Relaxed structures: ErNbO4

In ErNbO4, every Nb atom was replaced by V or Ta. Each began in the structure of ErNbO4, and the atoms and the lattice relaxed within its symmetry.

ErNbO4 (I-4m2), spin-polarized, unstable to distortion according to a learned potential, relaxed in PBE (VASP):
{"group": "I-4m2", "cell": {"a": 4.023, "c": 11.029}, "sites": [["Er", "2c", 0, 0.5, 0.25], ["Nb", "2a", 0, 0, 0], ["O", "4e", 0, 0, 0.1786], ["O", "4f", 0, 0.5, 0.0258]]}

ErTaO4 (I-4m2), spin-polarized, relaxed in PBE (VASP):
{"group": "I-4m2", "cell": {"a": 4.018, "c": 11.083}, "sites": [["Er", "2c", 0, 0.5, 0.25], ["O", "4e", 0, 0, 0.1787], ["O", "4f", 0, 0.5, 0.0253], ["Ta", "2a", 0, 0, 0]]}

ErVO4 (I-4m2), held on the lattice of ErNbO4, spin-polarized, relaxed in PBE (VASP):
{"group": "I-4m2", "cell": {"a": 4.023, "c": 11.03}, "sites": [["Er", "2c", 0, 0.5, 0.25], ["O", "4e", 0, 0, 0.1686], ["O", "4f", 0, 0.5, 0.0222], ["V", "2a", 0, 0, 0]]}
